Relaxed structures: Ba2Ag2AsP

In Ba2Ag2AsP, a fraction x of the Ag atoms was replaced by Au. Every composition used one cell of 12 atoms with 4 of these sites, and the atoms and the lattice relaxed.

Ba2Au2AsP (Amm2), relaxed in r2SCAN:
{"group": "Amm2", "cell": {"a": 9.113, "b": 4.507, "c": 7.802}, "sites": [["As", "2a", 0, 0, 0.3333], ["Au", "2a", 0, 0, 0.6668], ["Au", "2b", 0.5, 0, 0.333], ["Ba", "4c", 0.2537, 0, 0], ["P", "2b", 0.5, 0, 0.6669]]}
